Triclinic PbAg2GeSSe3 from first principles

PbAg2GeSSe3 was derived from SrAg2GeSSe3 (P1) by replacing Sr by Pb.

Structure relaxed by HSE06 in the program VASP. Also run on that structure: G0W0@r2SCAN (VASP). Relaxed separately: r2SCAN (VASP).

Computing times, on virtual CPUs of a shared AMD EPYC server
Method | k-points | One run
HSE06 (VASP) | 3×3×3 | 10 min on 16 CPUs
r2SCAN (VASP) | 6×5×5 | 3.9 min on 6 CPUs
rSCAN (VASP) | 6×5×5 | 10 min on 2 CPUs
TPSSh (VASP) | 3×3×3 | 5.7 min on 16 CPUs
G0W0@r2SCAN (VASP) | 2×2×2 | 11 min on 16 CPUs
evGW@r2SCAN (VASP) | 2×2×2 | 22 min on 16 CPUs
One run is the wall time to compute the 8-atom cell from scratch, at fixed geometry with those k-points, plus any analysis of its bands, orbitals and charges, which differs between methods. Semilocal runs correct the energies, forces and stresses of HSE06 (VASP) for a coarse k-mesh, and a single run's time leaves them out.

The G0W0@r2SCAN k-mesh misses a band edge, which was reached by a step of 0.42 eV along the r2SCAN bands. Spin-orbit coupling is left out of the properties listed below, though the crystal holds Pb. The formation energy's elemental references include the S8 molecule. The HSE06 k-mesh is coarse, which can put its gap about 0.05 eV off.

The crystal is triclinic (P1). Its primitive cell in extended XYZ format, in Å:
8
Lattice="6.3163 0.029 -0.0512 -2.4693 5.8735 0.182 -2.3642 -2.5358 5.4739" pbc="T T T"
S 3.213 3.596 0.928
Ge 0.997 3.568 1.074
Se -2.206 -0.091 4.629
Se 2.688 -0.093 0.954
Se 0.336 2.487 3.065
Pb 1.233 -0.259 3.855
Ag 0.064 -0.001 0.08
Ag -1.882 1.466 2.166

At 0 K, the machine-learned potential PET-OMAD-S finds no imaginary vibration in a supercell of 64 atoms.

Band gap (eV): HSE06 gives 1.45, G0W0@r2SCAN gives 1.18, r2SCAN gives 0.69
Formation energy (eV/atom): HSE06 gives −0.357, r2SCAN gives −0.359
Volume per atom (Å³): HSE06 gives 25.67, r2SCAN gives 25.28
Harmonic-mean electron mass (m_e): r2SCAN gives 0.512
Harmonic-mean hole mass (m_e): r2SCAN gives 0.39

In HSE06 the gap is indirect. evGW@r2SCAN tends to overestimate gaps. The self-consistent evGW@r2SCAN in the program VASP gives a band gap of 1.27 eV. PBEsol in the program GPAW disagrees on the band gap, giving 0.11 eV.